Computed properties of K2ZrCl2I4 (C2/m)

K2ZrCl2I4 was derived from K2HfCl2I4 (C2/m) by replacing Hf by Zr.

Method
Structure relaxed by r2SCAN in our DFT code. Also run on that structure: G0W0@PBEsol (VASP). Relaxed separately: PBEsol (our DFT code).

Computing times, on virtual CPUs of a shared AMD EPYC server
Method | k-points | One run
r2SCAN (our DFT code) | 4×4×4 | 78 s on 1 CPU
PBEsol (our DFT code) | 4×4×4 | 44 s on 1 CPU
r2SCAN+D3(BJ)-ATM (our DFT code) | 4×4×4 | 29 s on 1 CPU
PBE0 (our DFT code) | 2×2×2 | 59 s on 1 CPU
HSE06 (our DFT code) | 2×2×2 | 56 s on 1 CPU
G0W0@PBEsol (VASP) | 2×2×2 | not given
evGW@r2SCAN (VASP) | 2×2×2 | not given
One run is the wall time to compute the 9-atom cell from scratch, at fixed geometry with those k-points, plus any analysis of its bands, orbitals and charges, which differs between methods. Semilocal runs correct the energies, forces and stresses of PBE0 (our DFT code) and HSE06 (our DFT code) for a coarse k-mesh, and a single run's time leaves them out.

A machine-learned potential finds that this structure, once disturbed, distorts and gains at least 12 meV per atom. The G0W0@PBEsol gap is rough, as its basis and k-mesh aren't fully converged. Spin-orbit coupling is left out of the properties listed below, though the crystal holds I. The formation energy's elemental references include the I2 molecule.

Structure
data_K2ZrCl2I4
_symmetry_space_group_name_H-M 'C2/m'
_symmetry_Int_Tables_number 12
_cell_length_a 13.01
_cell_length_b 8.208
_cell_length_c 8.138
_cell_angle_alpha 90
_cell_angle_beta 128.22
_cell_angle_gamma 90
loop_
_atom_site_label
_atom_site_fract_x
_atom_site_fract_y
_atom_site_fract_z
Cl1 0.2347 0 0.1721
K1 0.7505 0 0.2107
I1 0.037 0.2483 0.2833
Zr1 0 0 0

Properties
Property | r2SCAN | G0W0@PBEsol | PBEsol
Band gap (eV) | 2.08 | 3.59 | 1.65
Formation energy (eV/atom) | −1.769 | n/a | −1.587
Volume per atom (Å³) | 37.93 | n/a | 35.94
Harmonic-mean hole mass (m_e) | 1.02 | n/a | 0.96
Mean electronic permittivity | 3.64 | n/a | 4.23

In r2SCAN the gap is nearly direct; the valence edge is mainly I p; the conduction edge is mainly Zr d. evGW@r2SCAN tends to overestimate gaps. The self-consistent evGW@r2SCAN in the program VASP gives a band gap of 4.52 eV.

Stability
At 0 K, r2SCAN finds a vibration that is very soft or unstable.